Relaxed structures: SrMnTeO6

Films of SrMnTeO6 with (11-20) faces were cut to different thicknesses. Each has the bulk's composition, and bare surfaces. Indices refer to the conventional cell of the ordered crystal (P312). The in-plane lattice was held at the bulk's, and all atoms relaxed.

The (11-20) surface of SrMnTeO6 (P312), 5.1 Å film, spin-polarized, relaxed in HSE06:
18
Lattice="5.4278 0 0 0 8.7734 0 0 0 17.5133" pbc="T T F"
O 4.018 6.231 6.414
O 3.88 2.703 6.837
O 4.325 0.095 7.344
Mn 3.103 1.48 7.615
Te 3.2 7.332 7.574
O 1.866 8.632 7.643
Sr 5.206 4.46 7.844
O 1.884 5.975 8.126
O 1.541 2.571 8.233
O 3.887 6.958 9.28
O 3.543 1.588 9.387
Sr 0.222 0.073 9.669
Te 2.228 2.945 9.939
O 3.562 4.246 9.87
Mn 2.325 5.867 9.898
O 1.103 4.482 10.169
O 1.548 7.09 10.676
O 1.41 1.845 11.099

The (11-20) surface of SrMnTeO6 (P312), 5.1 Å film, spin-polarized, relaxed in PBEsol:
18
Lattice="5.3856 0 0 0 8.7947 0 0 0 17.5133" pbc="T T F"
O 4.092 6.266 6.359
O 3.797 2.749 6.915
O 4.312 0.151 7.32
Te 3.217 7.34 7.534
O 1.848 8.657 7.648
Mn 3.05 1.469 7.655
Sr 5.146 4.494 7.883
O 1.924 5.916 8.074
O 1.446 2.535 8.267
O 3.939 6.932 9.246
O 3.461 1.519 9.439
Sr 0.239 0.097 9.63
O 3.538 4.259 9.866
Mn 2.335 5.867 9.859
Te 2.168 2.943 9.98
O 1.073 4.548 10.194
O 1.589 7.146 10.599
O 1.293 1.868 11.155

The (11-20) surface of SrMnTeO6 (P312), 5.1 Å film, spin-polarized, relaxed in r2SCAN:
18
Lattice="5.4203 0 0 0 8.7959 0 0 0 17.5133" pbc="T T F"
O 4.065 6.273 6.358
O 3.827 2.745 6.9
O 4.321 0.128 7.333
Te 3.222 7.346 7.539
Mn 3.062 1.475 7.642
O 1.856 8.637 7.637
Sr 5.189 4.495 7.867
O 1.928 5.947 8.087
O 1.471 2.535 8.278
O 3.949 6.933 9.236
O 3.493 1.549 9.426
Sr 0.231 0.097 9.647
O 3.564 4.239 9.876
Mn 2.359 5.873 9.871
Te 2.198 2.948 9.975
O 1.099 4.526 10.18
O 1.593 7.143 10.613
O 1.355 1.875 11.155

The (11-20) surface of SrMnTeO6 (P312), 7.6 Å film, spin-polarized, relaxed in HSE06:
27
Lattice="5.4278 0 0 0 8.7734 0 0 0 20.0521" pbc="T T F"
O 3.748 6.138 6.431
O 3.894 2.649 6.632
O 4.155 0.03 7.1
Mn 3.112 1.503 7.533
Sr 5.371 4.377 7.525
Te 3.028 7.339 7.57
O 1.776 8.708 7.81
O 1.807 2.743 8.362
O 1.806 6.035 8.369
O 3.862 1.65 9.198
O 3.884 7.066 9.23
O 3.839 4.406 9.495
Te 2.714 2.945 10.026
Mn 2.714 5.822 10.026
Sr 0 8.772 10.026
O 1.588 4.406 10.557
O 1.544 7.066 10.822
O 1.566 1.65 10.854
O 3.621 2.743 11.691
O 3.622 6.035 11.683
O 3.652 8.708 12.242
Mn 2.316 1.503 12.519
Sr 0.056 4.377 12.527
Te 2.4 7.339 12.482
O 1.273 0.03 12.952
O 1.534 2.649 13.42
O 1.68 6.138 13.621

The (11-20) surface of SrMnTeO6 (P312), 7.6 Å film, spin-polarized, relaxed in PBEsol:
27
Lattice="5.3856 0 0 0 8.7947 0 0 0 20.0521" pbc="T T F"
O 3.746 6.116 6.441
O 3.818 2.678 6.624
O 4.08 0.057 6.993
Mn 3.058 1.494 7.519
Sr 5.312 4.37 7.536
Te 2.981 7.351 7.553
O 1.745 8.777 7.883
O 1.749 2.739 8.357
O 1.75 6.04 8.382
O 3.843 1.634 9.166
O 3.87 7.086 9.225
O 3.827 4.429 9.488
Sr 0 0 10.026
Te 2.693 2.946 10.026
Mn 2.693 5.843 10.026
O 1.559 4.429 10.564
O 1.515 7.086 10.827
O 1.543 1.634 10.887
O 3.636 2.739 11.695
O 3.636 6.04 11.67
O 3.64 8.777 12.169
Mn 2.328 1.494 12.533
Sr 0.074 4.37 12.516
Te 2.404 7.351 12.499
O 1.305 0.057 13.059
O 1.568 2.678 13.428
O 1.639 6.116 13.611

The (11-20) surface of SrMnTeO6 (P312), 7.6 Å film, spin-polarized, relaxed in r2SCAN:
27
Lattice="5.4203 0 0 0 8.7959 0 0 0 20.0521" pbc="T T F"
O 3.738 6.138 6.431
O 3.862 2.668 6.623
O 4.122 0.036 7.05
Mn 3.08 1.504 7.524
Sr 5.358 4.382 7.518
Te 3.004 7.357 7.56
O 1.756 8.748 7.854
O 1.773 2.742 8.367
O 1.777 6.049 8.372
O 3.858 1.651 9.181
O 3.884 7.085 9.22
O 3.84 4.419 9.486
Sr 0 0.001 10.026
Te 2.71 2.951 10.026
Mn 2.71 5.839 10.026
O 1.581 4.419 10.566
O 1.536 7.085 10.832
O 1.562 1.651 10.871
O 3.647 2.742 11.685
O 3.644 6.049 11.68
O 3.665 8.748 12.198
Mn 2.341 1.504 12.528
Sr 0.062 4.382 12.534
Te 2.416 7.357 12.492
O 1.298 0.036 13.002
O 1.558 2.668 13.429
O 1.682 6.138 13.621

The (11-20) surface of SrMnTeO6 (P312), 10.2 Å film, spin-polarized, relaxed in HSE06:
36
Lattice="5.4278 0 0 0 8.7734 0 0 0 22.5909" pbc="T T F"
O 3.773 6.128 6.427
O 3.942 2.66 6.659
O 4.261 0.026 7.185
Mn 3.174 1.502 7.555
Sr 5.403 4.378 7.584
Te 3.101 7.331 7.587
O 1.846 8.71 7.724
O 1.785 2.678 8.379
O 1.811 6.108 8.411
O 3.892 1.67 9.22
O 3.965 7.032 9.231
O 3.798 4.391 9.456
Sr 0.219 0.002 9.739
Te 2.69 2.943 10.038
Mn 2.734 5.833 10.053
O 1.596 4.419 10.589
O 1.684 1.594 10.936
O 1.742 7.17 10.913
O 3.686 2.783 11.678
O 3.744 5.981 11.655
O 3.832 0.032 12.002
Mn 2.694 1.446 12.538
Te 2.738 7.33 12.553
Sr 5.209 4.389 12.852
O 1.63 0.005 13.135
O 1.463 2.645 13.36
O 1.535 6.056 13.371
O 3.617 1.721 14.18
O 3.643 7.065 14.212
O 3.581 4.323 14.867
Te 2.326 2.944 15.004
Mn 2.254 5.888 15.036
Sr 0.025 8.764 15.006
O 1.167 4.413 15.406
O 1.486 7.047 15.932
O 1.655 1.741 16.164

The (11-20) surface of SrMnTeO6 (P312), 10.2 Å film, spin-polarized, relaxed in PBEsol:
36
Lattice="5.3856 0 0 0 8.7947 0 0 0 22.5909" pbc="T T F"
O 3.77 6.115 6.417
O 3.879 2.691 6.673
O 4.212 0.057 7.105
Mn 3.127 1.492 7.549
Sr 5.345 4.389 7.593
Te 3.063 7.345 7.563
O 1.813 8.774 7.774
O 1.717 2.677 8.369
O 1.757 6.113 8.407
O 3.839 1.631 9.22
O 3.954 7.041 9.218
O 3.772 4.403 9.446
Sr 0.205 0.001 9.77
Te 2.642 2.946 10.038
Mn 2.706 5.848 10.04
O 1.549 4.453 10.6
O 1.716 7.184 10.901
O 1.629 1.594 10.975
O 3.756 5.991 11.615
O 3.669 2.787 11.69
O 3.836 0.056 11.991
Mn 2.679 1.451 12.551
Te 2.744 7.343 12.552
Sr 5.181 4.398 12.821
O 1.613 0.006 13.145
O 1.432 2.644 13.373
O 1.546 6.028 13.371
O 3.628 1.716 14.184
O 3.668 7.075 14.222
O 3.572 4.376 14.817
Te 2.322 2.947 15.028
Mn 2.259 5.889 15.042
Sr 0.041 8.787 14.998
O 1.173 4.454 15.485
O 1.507 7.089 15.918
O 1.615 1.718 16.174

The (11-20) surface of SrMnTeO6 (P312), 10.2 Å film, spin-polarized, relaxed in r2SCAN:
36
Lattice="5.4203 0 0 0 8.7959 0 0 0 22.5909" pbc="T T F"
O 3.767 6.13 6.42
O 3.918 2.68 6.66
O 4.25 0.032 7.16
Mn 3.15 1.5 7.55
Sr 5.389 4.39 7.582
Te 3.083 7.348 7.573
O 1.828 8.749 7.735
O 1.744 2.674 8.38
O 1.776 6.129 8.404
O 3.874 1.665 9.219
O 3.958 7.044 9.222
O 3.778 4.401 9.442
Sr 0.206 0.003 9.745
Te 2.667 2.949 10.039
Mn 2.716 5.848 10.047
O 1.565 4.434 10.598
O 1.731 7.194 10.914
O 1.666 1.592 10.953
O 3.754 5.99 11.638
O 3.689 2.796 11.677
O 3.856 0.036 11.993
Mn 2.704 1.45 12.544
Te 2.754 7.347 12.552
Sr 5.214 4.401 12.846
O 1.642 0.003 13.149
O 1.462 2.646 13.368
O 1.547 6.063 13.372
O 3.645 1.731 14.187
O 3.676 7.071 14.211
O 3.592 4.351 14.856
Te 2.337 2.95 15.018
Mn 2.271 5.898 15.041
Sr 0.031 8.788 15.009
O 1.17 4.43 15.431
O 1.502 7.078 15.931
O 1.653 1.732 16.171
